NbSn3S2Se6 (P2/m)

NbSn3S2Se6 was derived from TaSn3S2Se6 (P2/m; itself made from SnSe2 by substitution) by replacing Ta by Nb.

VASP relaxed the cell in rev-vdW-DF2, with PBE PAW potentials (S, Se, Nb_sv, Sn_d), a 500 eV cutoff, Gaussian smearing of 0.1 eV. A copy was also relaxed with r2SCAN+rVV10 (VASP).

Computing times, on virtual CPUs of a shared Intel Xeon server
Method | k-points | One run
rev-vdW-DF2 (VASP) | 6×9×3 | not given
r2SCAN+rVV10 (VASP) | 6×9×3 | not given
PBEsol+DMFT (w2dynamics) | 10×6×4 | 25 min on 8 CPUs
One run is the wall time to compute the 12-atom cell from scratch, at fixed geometry with those k-points, plus any analysis of its bands, orbitals and charges, which differs between methods. DMFT's k-points and times are for primitive cells, which can have fewer atoms, and one run covers its bands and all the iterations of its loop.

The formation energy's elemental references include the S8 molecule. The density of states is a broadened average over interpolated bands, and can be 20% or more from the value at the Fermi level itself.

Property | rev-vdW-DF2 | r2SCAN+rVV10
Formation energy (eV/atom) | −0.469 | −0.563
Volume per atom (Å³) | 24.82 | 25.00
Density of states within 0.4 eV of E_F (states/eV per atom) | 0.30 | 0.22

It has no band gap in rev-vdW-DF2, and the states at the Fermi level are mainly Nb d and Se p. Dynamical mean-field theory (PBEsol+DMFT in w2dynamics; U = 3 eV and J = 0.48 eV on Nb d; a static U of 3 eV on S p and 3 eV on Se p) describes the paramagnet at 600 K. Such results depend on U and J, and some true Mott insulators stay metals. The paramagnet is a Fermi liquid. It has a mass enhancement of 1.1 and no large unscreened d moment.

{"space_group": "P2/m (No. 10)", "abc_angstrom": [5.986, 3.712, 13.408], "angles": [90, 90.09, 90], "sites": [["S", "2n", 0.7525, 0.5, 0.1635], ["Se", "2m", 0.271, 0, 0.0824], ["Se", "2m", 0.2585, 0, 0.58], ["Se", "2n", 0.257, 0.5, 0.3455], ["Sn", "2m", 0.007, 0, 0.7537], ["Sn", "1b", 0, 0.5, 0], ["Nb", "1f", 0, 0.5, 0.5]]}